Relaxed structures: Cd5S4Se

Biaxial strain was applied to Cd5S4Se in the (010) plane. Positive strain is tensile. Indices refer to the conventional cell of the ordered crystal (Cm). On the cubic axes of the simpler crystal in which S and Se aren't told apart, (010) is of the type {110}. The atoms and the rest of the lattice relaxed, so that the only stress is the imposed one.

Cd5S4Se (Cm), +1% biaxial strain in the (010) plane, relaxed in r2SCAN (VASP):
{"group": "Cm", "cell": {"a": 14.057, "b": 4.154, "c": 10.381, "beta": 119.56}, "sites": [["Cd", "2a", 0.1028, 0.5, 0.3996], ["Cd", "2a", 0.1983, 0, 0.7916], ["Cd", "2a", 0.307, 0.5, 0.212], ["Cd", "2a", 0.4026, 0, 0.6039], ["Cd", "2a", 0.4936, 0.5, 0.9996], ["S", "2a", 0.0016, 0, 0.2512], ["S", "2a", 0.0975, 0.5, 0.6431], ["S", "2a", 0.3017, 0.5, 0.4546], ["S", "2a", 0.3968, 0, 0.8468], ["Se", "2a", 0.1979, 0, 0.0475]]}

Cd5S4Se (Cm), +1% biaxial strain in the (010) plane, relaxed in PBEsol (VASP):
{"group": "Cm", "cell": {"a": 13.937, "b": 4.119, "c": 10.292, "beta": 119.55}, "sites": [["Cd", "2a", 0.1028, 0.5, 0.3995], ["Cd", "2a", 0.1984, 0, 0.7914], ["Cd", "2a", 0.3072, 0.5, 0.2123], ["Cd", "2a", 0.4027, 0, 0.6039], ["Cd", "2a", 0.4935, 0.5, 0.9995], ["S", "2a", 0.0016, 0, 0.2512], ["S", "2a", 0.0975, 0.5, 0.6431], ["S", "2a", 0.3017, 0.5, 0.4547], ["S", "2a", 0.3969, 0, 0.8468], ["Se", "2a", 0.1979, 0, 0.0474]]}

Cd5S4Se (Cm), +2% biaxial strain in the (010) plane, relaxed in r2SCAN (VASP):
{"group": "Cm", "cell": {"a": 14.196, "b": 4.114, "c": 10.484, "beta": 119.56}, "sites": [["Cd", "2a", 0.1035, 0.5, 0.4009], ["Cd", "2a", 0.1993, 0, 0.7929], ["Cd", "2a", 0.3077, 0.5, 0.2129], ["Cd", "2a", 0.4033, 0, 0.6049], ["Cd", "2a", 0.4945, 0.5, 0.0008], ["S", "2a", 0.0007, 0, 0.2501], ["S", "2a", 0.0968, 0.5, 0.6421], ["S", "2a", 0.3009, 0.5, 0.4533], ["S", "2a", 0.3962, 0, 0.8457], ["Se", "2a", 0.1972, 0, 0.0464]]}

Cd5S4Se (Cm), +2% biaxial strain in the (010) plane, relaxed in PBEsol (VASP):
{"group": "Cm", "cell": {"a": 14.075, "b": 4.079, "c": 10.394, "beta": 119.55}, "sites": [["Cd", "2a", 0.1035, 0.5, 0.4009], ["Cd", "2a", 0.1994, 0, 0.7928], ["Cd", "2a", 0.3078, 0.5, 0.2132], ["Cd", "2a", 0.4033, 0, 0.6048], ["Cd", "2a", 0.4943, 0.5, 0.0008], ["S", "2a", 0.0007, 0, 0.2501], ["S", "2a", 0.0968, 0.5, 0.6421], ["S", "2a", 0.3009, 0.5, 0.4533], ["S", "2a", 0.3962, 0, 0.8456], ["Se", "2a", 0.1971, 0, 0.0463]]}

Cd5S4Se (Cm), +3% biaxial strain in the (010) plane, relaxed in r2SCAN (VASP):
{"group": "Cm", "cell": {"a": 14.335, "b": 4.077, "c": 10.586, "beta": 119.56}, "sites": [["Cd", "2a", 0.1041, 0.5, 0.402], ["Cd", "2a", 0.2001, 0, 0.794], ["Cd", "2a", 0.3082, 0.5, 0.2137], ["Cd", "2a", 0.4039, 0, 0.6058], ["Cd", "2a", 0.4953, 0.5, 0.0019], ["S", "2a", 0.0961, 0.5, 0.6413], ["S", "2a", 0.3001, 0.5, 0.4521], ["S", "2a", 0.3956, 0, 0.8447], ["S", "2a", 0.5, 0.5, 0.2491], ["Se", "2a", 0.1966, 0, 0.0454]]}

Cd5S4Se (Cm), +3% biaxial strain in the (010) plane, relaxed in PBEsol (VASP):
{"group": "Cm", "cell": {"a": 14.213, "b": 4.041, "c": 10.496, "beta": 119.55}, "sites": [["Cd", "2a", 0.1041, 0.5, 0.4021], ["Cd", "2a", 0.2002, 0, 0.7939], ["Cd", "2a", 0.3084, 0.5, 0.214], ["Cd", "2a", 0.4039, 0, 0.6056], ["Cd", "2a", 0.4952, 0.5, 0.002], ["S", "2a", 0.0961, 0.5, 0.6413], ["S", "2a", 0.3001, 0.5, 0.4521], ["S", "2a", 0.3956, 0, 0.8446], ["S", "2a", 0.5, 0.5, 0.2492], ["Se", "2a", 0.1965, 0, 0.0453]]}

Cd5S4Se (Cm), +3% biaxial strain in the (010) plane, other dimensions held, relaxed in r2SCAN (VASP):
{"group": "Cm", "cell": {"a": 14.335, "b": 4.196, "c": 10.586, "beta": 119.56}, "sites": [["Cd", "2a", 0.1028, 0.5, 0.4003], ["Cd", "2a", 0.1989, 0, 0.7922], ["Cd", "2a", 0.3071, 0.5, 0.2119], ["Cd", "2a", 0.4025, 0, 0.6038], ["Cd", "2a", 0.4942, 0.5, 0], ["S", "2a", 0.0012, 0, 0.2509], ["S", "2a", 0.0974, 0.5, 0.6432], ["S", "2a", 0.3013, 0.5, 0.4538], ["S", "2a", 0.3967, 0, 0.8464], ["Se", "2a", 0.1979, 0, 0.0474]]}

Cd5S4Se (Cm), +3% biaxial strain in the (010) plane, other dimensions held, relaxed in PBEsol (VASP):
{"group": "Cm", "cell": {"a": 14.213, "b": 4.161, "c": 10.496, "beta": 119.55}, "sites": [["Cd", "2a", 0.1027, 0.5, 0.4002], ["Cd", "2a", 0.199, 0, 0.7921], ["Cd", "2a", 0.3072, 0.5, 0.2123], ["Cd", "2a", 0.4026, 0, 0.6038], ["Cd", "2a", 0.494, 0.5, 0], ["S", "2a", 0.0012, 0, 0.2508], ["S", "2a", 0.0974, 0.5, 0.6432], ["S", "2a", 0.3013, 0.5, 0.4539], ["S", "2a", 0.3967, 0, 0.8464], ["Se", "2a", 0.1979, 0, 0.0473]]}
